ZnHgV2O7 (C2)

This crystal was built from Zn2V2O7 (C2/m) by replacing 50% of the Zn by Hg in an ordered pattern, then rearranging the Hg and Zn atoms into a pattern of space group C2.

Structure relaxed by r2SCAN in the program VASP. Also run on that structure: the hybrid HSE06 (VASP). Relaxed separately: PBEsol (VASP).

Computing times, on virtual CPUs of a shared Intel Xeon server
Method | k-points | One run
r2SCAN (VASP) | 3×3×3 | not given
PBEsol (VASP) | 3×3×3 | not given
MVS (VASP) | 3×3×3 | not given
MS2 (GPAW) | 3×3×3 | 99 min on 8 CPUs
HSE06 (VASP) | 2×2×2 | not given
One run is the wall time to compute the 22-atom cell from scratch, at fixed geometry with those k-points, plus any analysis of its bands, orbitals and charges, which differs between methods.

A machine-learned potential finds that this structure, once disturbed, distorts and gains at least 10 meV per atom. The relaxed crystal lies within 0.1 Å of the higher symmetry C2/c. In a test of crystals so near a higher symmetry, about one in twenty had stopped over 1 meV per atom short of its minimum. Spin-orbit coupling is left out of the properties listed below, though the crystal holds Hg. Optical values are for the mean permittivity over polarisations, from direct transitions, broadened by 0.1 eV or more, and lack excitons, local fields and phonons. They have a k-mesh of their own (6×6×6), which can leave them a few per cent off. For HSE06 they come from the transitions of r2SCAN, all moved by the difference between the direct gaps, which can jump by a few tenths of an eV where that gap changes its k-point or its bands. The onset of absorption is not the band gap. In tests on known crystals, it was typically 23% too low in PBEsol and 8% too low in r2SCAN, but 9% too high with the hybrid HSE06.

Property | r2SCAN | HSE06 | PBEsol
Band gap (eV) | 2.28 | 3.34 | 1.91
Formation energy (eV/atom) | −1.986 | n/a | −1.843
Volume per atom (Å³) | 13.66 | n/a | 13.53
Onset of strong absorption (10 per μm), in eV | 2.90 | 3.63 | 2.49

In r2SCAN the gap is nearly direct in this ordered cell; the valence edge is mainly O p; the conduction edge is mainly V d.

At 0 K, the machine-learned potential PET-MAD-S 1.6 finds it unstable, with imaginary vibration at the zone centre (down to 70i cm⁻¹). In r2SCAN another ordering, of space group C2, lies 30 meV/atom lower.

Monoclinic, C2 (No. 5), with a = 10.200 Å, b = 9.011 Å, c = 7.121 Å, β = 113.4°
O 4c (0.2496, 0.001, 0.249), 4c (0.1435, 0.480, 0.051), 4c (0.1433, 0.020, 0.551), 4c (0.3856, 0.673, 0.101), 4c (0.0879, 0.634, 0.373), 4c (0.1159, 0.327, 0.402), 4c (0.4118, 0.366, 0.127)
V 4c (0.3005, 0.508, 0.017), 4c (0.2000, 0.492, 0.484)
Hg 2b (0, 0.815, 1/2), 2a (0, 0.684, 0)
Zn 2a (0, 0.310, 0), 2b (0, 0.190, 1/2)